Relaxed structures: Zn3TeO6

Biaxial strain was applied to Zn3TeO6 in the (0001) plane. Positive strain is tensile. The atoms and the rest of the lattice relaxed, so that the only stress is the imposed one.

Zn3TeO6 (R3), -1.2% biaxial strain in the (0001) plane, relaxed in PBEsol (VASP):
{"group": "R3", "cell": {"a": 5.142, "c": 13.95}, "sites": [["O", "9b", 0.0339, 0.6964, 0.7808], ["O", "9b", 0.0434, 0.3696, 0.286], ["Te", "3a", 0, 0, 0.7091], ["Zn", "3a", 0, 0, 0.0037], ["Zn", "3a", 0, 0, 0.2217], ["Zn", "3a", 0, 0, 0.4966]]}

Zn3TeO6 (R3), -2.4% biaxial strain in the (0001) plane, relaxed in PBEsol (VASP):
{"group": "R3", "cell": {"a": 5.079, "c": 14.109}, "sites": [["O", "9b", 0.0054, 0.6379, 0.5529], ["O", "9b", 0.0081, 0.2987, 0.3806], ["Te", "3a", 0, 0, 0.2912], ["Zn", "3a", 0, 0, 0.5012], ["Zn", "3a", 0, 0, 0.7801], ["Zn", "3a", 0, 0, 0.9956]]}

Zn3TeO6 (R3), -3.6% biaxial strain in the (0001) plane, relaxed in PBEsol (VASP):
{"group": "R3", "cell": {"a": 5.017, "c": 14.278}, "sites": [["O", "9b", 0.0341, 0.6943, 0.7801], ["O", "9b", 0.0421, 0.3661, 0.2862], ["Te", "3a", 0, 0, 0.7084], ["Zn", "3a", 0, 0, 0.0052], ["Zn", "3a", 0, 0, 0.2182], ["Zn", "3a", 0, 0, 0.501]]}

Zn3TeO6 (R3), -3.6% biaxial strain in the (0001) plane, other dimensions held, relaxed in PBEsol (VASP):
{"group": "R3", "cell": {"a": 5.017, "c": 13.795}, "sites": [["O", "9b", 0.0357, 0.695, 0.7816], ["O", "9b", 0.0424, 0.3666, 0.2856], ["Te", "3a", 0, 0, 0.7094], ["Zn", "3a", 0, 0, 0.003], ["Zn", "3a", 0, 0, 0.2193], ["Zn", "3a", 0, 0, 0.4983]]}
